NiAg2Cu3 (P2/m)

The starting structure is that of Cu (Fm-3m), with 1/6 of the Cu replaced by Ni and 1/3 of the Cu replaced by Ag in one ordered arrangement.

Structure relaxed by r2SCAN in our DFT code. Relaxed separately: the hybrid HSE06 (our DFT code), PBEsol (our DFT code) and the machine-learned potential SevenNet-l3i5.

Computing times, on virtual CPUs of a shared AMD EPYC server
Method | k-points | One run
r2SCAN (our DFT code) | 9×14×6 | 1.8 min on 1 CPU
r2SCAN (VASP) | 9×14×6 | not given
PBEsol (our DFT code) | 9×14×6 | 50 s on 1 CPU
r2SCAN+rVV10 (our DFT code) | 9×14×6 | 54 s on 1 CPU
TM (VASP) | 9×14×6 | not given
HISS (our DFT code) | 7×11×5 | 48 s on 6 CPUs
HSE06 (our DFT code) | 7×11×5 | 42 s on 6 CPUs
SevenNet-l3i5 | n/a | under 1 s on 1 CPU
One run is the wall time to compute the 6-atom cell from scratch, at fixed geometry with those k-points, plus any analysis of its bands, orbitals and charges, which differs between methods.

The properties listed below are for a state with no moment on Ni. HSE06 tends to make a metal's bands too wide and its moments too large, so a GGA is often nearer to measurement. The density of states is a broadened average over interpolated bands, and can be 20% or more from the value at the Fermi level itself.

The crystal is monoclinic, P2/m (No. 10), with a = 4.454 Å, b = 2.737 Å, c = 6.553 Å, β = 97.0°. Its sites are Ni 1a (0, 0, 0); Cu 2m (0.295, 0, 0.701), 1e (1/2, 1/2, 0); Ag 2n (0.213, 1/2, 0.343).

At 0 K, r2SCAN finds no imaginary vibration at the zone centre. In r2SCAN it is unstable against its elements.

Property | Method and value
Formation energy (eV/atom) | r2SCAN gives 0.155, HSE06 gives 0.149, PBEsol gives 0.125, SevenNet-l3i5 gives 0.118
Volume per atom (Å³) | r2SCAN gives 13.21, HSE06 gives 13.63, PBEsol gives 12.96, SevenNet-l3i5 gives 13.84
Bulk modulus (GPa) | PBEsol gives 155, SevenNet-l3i5 gives 126
Density of states at E_F (states/eV per atom) | r2SCAN gives 0.41, HSE06 gives 0.27, PBEsol gives 0.43
Shear modulus (GPa) | PBEsol gives 47, SevenNet-l3i5 gives 36
Debye temperature from elasticity (K) | PBEsol gives 310, SevenNet-l3i5 gives 274
Highest phonon at Γ (cm⁻¹) | r2SCAN gives 243, PBEsol gives 250, SevenNet-l3i5 gives 237

It has no band gap in r2SCAN. It has none in HISS or HSE06 either.